Relaxed structures: Ca3MgF8

Biaxial strain was applied to Ca3MgF8 in the (010) plane. Positive strain is tensile. The atoms and the rest of the lattice relaxed, so that the only stress is the imposed one.

Ca3MgF8 (Cmmm), unstable to distortion according to a learned potential, relaxed in PBE (GPAW):
{"group": "Cmmm", "cell": {"a": 7.559, "b": 10.795, "c": 3.843}, "sites": [["Ca", "2d", 0, 0, 0.5], ["Ca", "4e", 0.25, 0.25, 0], ["F", "4i", 0, 0.1253, 0], ["F", "4i", 0, 0.3833, 0], ["F", "8q", 0.2352, 0.3793, 0.5], ["Mg", "2c", 0, 0.5, 0.5]]}

Ca3MgF8 (Cmmm), -1% biaxial strain in the (010) plane, relaxed in PBE (GPAW):
{"group": "Cmmm", "cell": {"a": 7.483, "b": 10.847, "c": 3.805}, "sites": [["Ca", "2d", 0, 0, 0.5], ["Ca", "4e", 0.25, 0.25, 0], ["F", "4i", 0, 0.1254, 0], ["F", "4i", 0, 0.3839, 0], ["F", "8q", 0.2355, 0.3795, 0.5], ["Mg", "2c", 0, 0.5, 0.5]]}

Ca3MgF8 (Cmmm), -2% biaxial strain in the (010) plane, relaxed in PBE (GPAW):
{"group": "Cmmm", "cell": {"a": 7.407, "b": 10.902, "c": 3.766}, "sites": [["Ca", "2d", 0, 0, 0.5], ["Ca", "4e", 0.25, 0.25, 0], ["F", "4i", 0, 0.1256, 0], ["F", "4i", 0, 0.3845, 0], ["F", "8q", 0.2358, 0.3796, 0.5], ["Mg", "2c", 0, 0.5, 0.5]]}

Ca3MgF8 (Cmmm), -3% biaxial strain in the (010) plane, relaxed in PBE (GPAW):
{"group": "Cmmm", "cell": {"a": 7.332, "b": 10.96, "c": 3.728}, "sites": [["Ca", "2d", 0, 0, 0.5], ["Ca", "4e", 0.25, 0.25, 0], ["F", "4i", 0, 0.1257, 0], ["F", "4i", 0, 0.3852, 0], ["F", "8q", 0.2361, 0.3796, 0.5], ["Mg", "2c", 0, 0.5, 0.5]]}

Ca3MgF8 (Cmmm), -3% biaxial strain in the (010) plane, other dimensions held, relaxed in PBE (GPAW):
{"group": "Cmmm", "cell": {"a": 7.332, "b": 10.795, "c": 3.728}, "sites": [["Ca", "2d", 0, 0, 0.5], ["Ca", "4e", 0.25, 0.25, 0], ["F", "4i", 0, 0.1255, 0], ["F", "4i", 0, 0.3848, 0], ["F", "8q", 0.2356, 0.3796, 0.5], ["Mg", "2c", 0, 0.5, 0.5]]}
